Tetragonal Sr2Pd4In3Ga from first principles

The starting structure is a calculated one from the Alexandria database (agm004533912).

Method
Our DFT code relaxed the cell in r2SCAN, with our DFT code's soft PAW datasets, plane waves to 500 eV, Gaussian smearing of 0.1 eV. That geometry also served for rev-vdW-DF2+SOC (VASP). A copy was also relaxed with PBEsol (our DFT code) and the machine-learned potential MACE-MPA-0.

Computing times, on virtual CPUs of a shared AMD EPYC server
Method | k-points | One run
r2SCAN (our DFT code) | 7×7×3 | 76 s on 1 CPU
r2SCAN (GPAW) | 7×7×3 | not given
PBEsol (our DFT code) | 7×7×3 | 35 s on 1 CPU
rev-vdW-DF2+SOC (VASP) | 7×7×3 | not given
r2SCAN+rVV10 (our DFT code) | 7×7×3 | 55 s on 4 CPUs
mBEEF (VASP) | 7×7×3 | not given
HSE06 (our DFT code) | 7×7×3 | 60 s on 6 CPUs
HISS (our DFT code) | 7×7×3 | 61 s on 6 CPUs
MACE-MPA-0 | n/a | under 1 s on 1 CPU
PBEsol+DMFT (w2dynamics) | 8×8×4 | not given
One run is the wall time to compute the 10-atom cell from scratch, at fixed geometry with those k-points, plus any analysis of its bands, orbitals and charges, which differs between methods. DMFT's k-points and times are for primitive cells, which can have fewer atoms, and one run covers its bands and all the iterations of its loop.

The density of states is a broadened average over interpolated bands, and can be 20% or more from the value at the Fermi level itself.

Properties
Formation energy (eV/atom): r2SCAN gives −0.678, PBEsol gives −0.604, MACE-MPA-0 gives −0.621
Density of states within 0.4 eV of E_F (states/eV per atom): r2SCAN gives 0.49, PBEsol gives 0.52, rev-vdW-DF2+SOC gives 0.53

Stability
At 0 K, PBEsol finds a vibration that is very soft or unstable.

Structure
The crystal is tetragonal (P-4m2). Its primitive cell in POSCAR format:
Sr2Pd4In3Ga
1.0
4.7367 0 0
0 4.7367 0
0 0 10.1318
Ga Sr Pd In
1 2 4 3
Direct
0 0 0.5
0 0.5 0.2429
0.5 0 0.7571
0 0 0
0.5 0.5 0
0 0.5 0.614
0.5 0 0.386
0.5 0.5 0.5
0 0.5 0.876
0.5 0 0.124